Magnetic moments of Sc5Co2In4 (Pbam)

The starting structure is Materials Project mp-1190710.

Method
VASP relaxed the atoms and the lattice in PBE, with PBE PAW potentials (Sc_sv, Co, In_d), a 520 eV cutoff, Gaussian smearing of 0.1 eV and 4×2×8 k-points along the computed cell's own vectors. The spins are collinear and spin–orbit coupling is left out, so no moment has an orbital part. An atom's moment is the part within a sphere round it, so the atoms' moments needn't add up to the cell's.

Computing times, on virtual CPUs of a shared Intel Xeon server
Method | k-points | Work | Runs | Total CPU time
PBE (VASP) | 4×2×8 | 1 cell of 22 atoms, relaxed | 4 | 20 h
A total includes any relaxation, mostly from another method's geometry, and further runs for band edges, spin states, other properties or references, whose cells and meshes can differ.

The PBE formation energy is against the pure elements, each relaxed by the same method, and has no fitted corrections. In a test on known compounds, such values lay typically 0.05 eV per atom from measured enthalpies, and over 0.18 in one case of ten. It doesn't show whether the crystal is stable against other compounds.

Results
Property | Method and value
Net spin moment of the 22-atom cell | PBE gives 0.01 μB
Formation energy | PBE gives −0.455 eV/atom
Volume | PBE gives 19.96 Å³ per atom

In PBE the state given has no atom with a moment of 0.1 μB or more, and no gap or one of under 0.1 eV. Its spins started with sizes of 2.5 μB on Co. The crystal was first relaxed from a start with parallel spins, and two other patterns of signs were then tried at that geometry. Both ended with much the same moments as the first. An order that wasn't tried may lie lower. The relaxation kept the symmetry of the atoms and their starting spins. Any distortions of under 0.02 Å were then averaged out.

Structure
The crystal is orthorhombic (Pbam). Its 22-atom cell in fractional coordinates:
a, b, c = 7.572, 17.304, 3.351 Å; α, β, γ = 90°, 90°, 90°
Sc 0.5 0.5 0.5
Sc 0 0 0.5
Sc 0.8759 0.4088 0.5
Sc 0.1241 0.5912 0.5
Sc 0.6241 0.9088 0.5
Sc 0.3759 0.0912 0.5
Sc 0.2408 0.2786 0.5
Sc 0.7592 0.7214 0.5
Sc 0.2592 0.7786 0.5
Sc 0.7408 0.2214 0.5
Co 0.9625 0.3057 0
Co 0.0375 0.6943 0
Co 0.5375 0.8057 0
Co 0.4625 0.1943 0
In 0.1991 0.4328 0
In 0.8009 0.5672 0
In 0.3009 0.9328 0
In 0.6991 0.0672 0
In 0.5651 0.3481 0
In 0.4349 0.6519 0
In 0.9349 0.8481 0
In 0.0651 0.1519 0

Spin moments in μB, in the same order of atoms:
PBE: 0.00 0.00 0.00 0.00 0.00 0.00 0.00 0.00 0.00 0.00 0.00 0.00 0.00 0.00 0.00 0.00 0.00 0.00 0.00 0.00 0.00 0.00

Experiment
The measured lattice constant c is 3.3128 Å at 296 K (Tyvanchuk et al., 2015), while PBE gives 3.351 Å. The measured lattice constant a is 7.594 Å at 296 K (Tyvanchuk et al., 2015), while PBE gives 7.572 Å. The measured lattice constant b is 17.34 Å at 296 K (Tyvanchuk et al., 2015), while PBE gives 17.304 Å.